Hexagonal LaNiCd from first principles

This crystal was built from LaNiIn (P-62m) by replacing In by Cd.

Structure relaxed by r2SCAN in the program VASP. Relaxed separately: PBEsol (VASP), the machine-learned potential MACE-MPA-0 and vdW-DF2 (VASP).

Computing times, on virtual CPUs of a shared AMD EPYC server
Method | k-points | One run
r2SCAN (VASP) | 5×5×7 | 3.8 min on 6 CPUs
PBEsol (VASP) | 5×5×7 | 2.7 min on 2 CPUs
vdW-DF2 (VASP) | 5×5×7 | 2.7 min on 4 CPUs
MACE-MPA-0 | n/a | under 1 s on 1 CPU
One run is the wall time to compute the 9-atom cell from scratch, at fixed geometry with those k-points, plus any analysis of its bands, orbitals and charges, which differs between methods.

The properties listed below are for a state with no moment on Ni. vdW-DF2 is the second nonlocal van der Waals functional, made for molecules. The density of states is a broadened average over interpolated bands, and can be 20% or more from the value at the Fermi level itself.

The crystal is hexagonal (P-62m). Its primitive cell in POSCAR format:
LaNiCd
1.0
7.5489 0 0
-3.7744 6.5375 0
0 0 4.0186
Ni Cd La
3 3 3
Direct
0 0 0
0.3333 0.6667 0.5
0.6667 0.3333 0.5
0.7615 0 0.5
0.2385 0.2385 0.5
0 0.7615 0.5
0.4141 0 0
0.5859 0.5859 0
0 0.4141 0

Method | Formation energy (eV/atom) | Volume per atom (Å³) | Bulk modulus (GPa) | Density of states at E_F (states/eV per atom)
r2SCAN | −0.334 | 22.04 | n/a | 0.69
PBEsol | −0.330 | 21.20 | n/a | 0.70
MACE-MPA-0 | −0.341 | 22.59 | 58 | n/a
vdW-DF2 | −0.433 | 24.58 | n/a | 0.83

It has no band gap in r2SCAN. PBEsol in the program GPAW has no result, as it didn't converge within the allowed steps.

At 0 K, MACE-MPA-0 finds no imaginary vibration in a supercell of 18 atoms.